Relaxed structures: Ge2Si3C3Sn2

In Ge2Si3C3Sn2, every Ge atom was replaced by Nb, Pt or Pb. Each began in the structure of Ge2Si3C3Sn2, and the atoms and the lattice relaxed within its symmetry.

Pt2Si3C3Sn2 (P3m1), held on the lattice of Ge2Si3C3Sn2, relaxed in rVV10:
{"group": "P3m1", "cell": {"a": 3.317, "c": 18.1}, "sites": [["C", "1b", "1/3", "2/3", 0.6072], ["C", "1b", "1/3", "2/3", 0.8906], ["C", "1c", "2/3", "1/3", 0.749], ["Pt", "1a", 0, 0, 0.3337], ["Pt", "1c", "2/3", "1/3", 0.122], ["Si", "1a", 0, 0, 0.2022], ["Si", "1b", "1/3", "2/3", 0.785], ["Si", "1c", "2/3", "1/3", 0.6388], ["Sn", "1b", "1/3", "2/3", 0.4677], ["Sn", "1c", "2/3", "1/3", 0.9539]]}
